Relaxed structures: Al3BN4

In Al3BN4, every Al atom was replaced by Sc or In. Each began in the structure of Al3BN4, and the atoms and the lattice relaxed within its symmetry.

Al3BN4 (Pm), unstable to distortion according to a learned potential, relaxed in PBEsol (Quantum ESPRESSO):
{"group": "Pm", "cell": {"a": 4.789, "b": 2.988, "c": 10.376, "beta": 90.4}, "sites": [["Al", "1a", 0.0033, 0, 0.929], ["Al", "1a", 0.4977, 0, 0.5725], ["Al", "1a", 0.5115, 0, 0.0933], ["Al", "1b", 0.5001, 0.5, 0.8334], ["Al", "1b", 0.5034, 0.5, 0.3313], ["Al", "1b", 0.9976, 0.5, 0.6535], ["B", "1a", 0.9839, 0, 0.4099], ["B", "1b", 0.9919, 0.5, 0.1846], ["N", "1a", 0.1058, 0, 0.5526], ["N", "1a", 0.1126, 0, 0.1111], ["N", "1a", 0.6129, 0, 0.9222], ["N", "1a", 0.658, 0, 0.4115], ["N", "1b", 0.096, 0.5, 0.3315], ["N", "1b", 0.1097, 0.5, 0.8303], ["N", "1b", 0.6076, 0.5, 0.6629], ["N", "1b", 0.6679, 0.5, 0.1705]]}

Sc3BN4 (Pm), unstable to distortion according to a learned potential, relaxed in PBEsol (Quantum ESPRESSO):
{"group": "Pm", "cell": {"a": 4.549, "b": 3.629, "c": 11.575, "beta": 91.51}, "sites": [["B", "1a", 0.9507, 0, 0.4217], ["B", "1b", 0.9774, 0.5, 0.2087], ["N", "1a", 0.0578, 0, 0.5449], ["N", "1a", 0.1057, 0, 0.1136], ["N", "1a", 0.5753, 0, 0.921], ["N", "1a", 0.6406, 0, 0.3975], ["N", "1b", 0.062, 0.5, 0.3337], ["N", "1b", 0.0684, 0.5, 0.8283], ["N", "1b", 0.5584, 0.5, 0.6497], ["N", "1b", 0.6775, 0.5, 0.1706], ["Sc", "1a", 0.0646, 0, 0.9315], ["Sc", "1a", 0.5345, 0, 0.5648], ["Sc", "1a", 0.5699, 0, 0.1018], ["Sc", "1b", 0.0432, 0.5, 0.6491], ["Sc", "1b", 0.516, 0.5, 0.3293], ["Sc", "1b", 0.5581, 0.5, 0.8339]]}

In3BN4 (Pm), unstable to distortion according to a learned potential, relaxed in PBEsol (Quantum ESPRESSO):
{"group": "Pm", "cell": {"a": 5.313, "b": 3.333, "c": 11.494, "beta": 91.12}, "sites": [["B", "1a", 0.9699, 0, 0.4089], ["B", "1b", 0.9894, 0.5, 0.2006], ["In", "1a", 0.0124, 0, 0.9419], ["In", "1a", 0.4893, 0, 0.5608], ["In", "1a", 0.5162, 0, 0.1018], ["In", "1b", 0.4908, 0.5, 0.3274], ["In", "1b", 0.5005, 0.5, 0.8326], ["In", "1b", 0.9956, 0.5, 0.6453], ["N", "1a", 0.0921, 0, 0.5299], ["N", "1a", 0.1119, 0, 0.1316], ["N", "1a", 0.6141, 0, 0.9271], ["N", "1a", 0.6876, 0, 0.4036], ["N", "1b", 0.0804, 0.5, 0.3296], ["N", "1b", 0.0994, 0.5, 0.8279], ["N", "1b", 0.5981, 0.5, 0.6576], ["N", "1b", 0.7123, 0.5, 0.1736]]}
